Computed properties of CrCo4Ga3 (Pmmm)

This crystal was derived from MnCo4Ga3 (Pmmm) by replacing Mn by Cr.

The geometry is from r2SCAN (VASP, 500 eV cutoff) under symmetry constraints. Values from PBEsol (GPAW) and the machine-learned potential MACE-MPA-0 follow a separate relaxation.

Computing times, on virtual CPUs of a shared Intel Xeon server
Method | k-points | One run
r2SCAN (VASP) | 14×10×5 | not given
PBEsol (GPAW) | 14×10×5 | 4.9 min on 8 CPUs
MACE-MPA-0 | n/a | under 1 s on 1 CPU
PBEsol+DMFT (w2dynamics) | 12×8×4 | not given
One run is the wall time to compute the 8-atom cell from scratch, at fixed geometry with those k-points, plus any analysis of its bands, orbitals and charges, which differs between methods. DMFT's k-points and times are for primitive cells, which can have fewer atoms, and one run covers its bands and all the iterations of its loop.

r2SCAN tends to overstate a metal's moments. The density of states is a broadened average over interpolated bands, and can be 20% or more from the value at the Fermi level itself. The spins were started parallel, and another order may lie lower.

The crystal is orthorhombic (Pmmm). Its primitive cell in JSON:
{"lattice_angstrom": [[0.0, 0.0, 2.9333], [-4.003, 0.0, 0.0], [0.0, -7.9965, 0.0]], "species": ["Cr", "Co", "Co", "Co", "Co", "Ga", "Ga", "Ga"], "fractional": [[0.0, 0.0, 0.0], [0.5, 0.5, 0.0], [0.5, 0.5, 0.5], [0.5, 0.0, 0.2544], [0.5, 0.0, 0.7456], [0.0, 0.0, 0.5], [0.0, 0.5, 0.2408], [0.0, 0.5, 0.7592]]}

Property | Method and value
Formation energy (eV/atom) | MACE-MPA-0 gives −0.167
Spin moment per atom (μB) | PBEsol gives 0.42
Volume per atom (Å³) | PBEsol gives 11.52, MACE-MPA-0 gives 12.00
Bulk modulus (GPa) | MACE-MPA-0 gives 176
Density of states at E_F (states/eV per atom) | PBEsol gives 0.83

r2SCAN in the program GPAW has no result, as it didn't converge within the allowed steps. Dynamical mean-field theory (PBEsol+DMFT in w2dynamics; U = 7.3 eV and J = 0.88 eV on Co d; U = 4.5 eV and J = 0.7 eV on Cr d) describes the paramagnet at 600 K. Such results depend on U and J. The paramagnet is a bad metal, in which d electrons of Cr scatter too strongly to form quasiparticles, so it has no mass enhancement. It has unscreened d moments of up to 2.8 μB.

At 0 K, MACE-MPA-0 finds no imaginary vibration in a supercell of 64 atoms.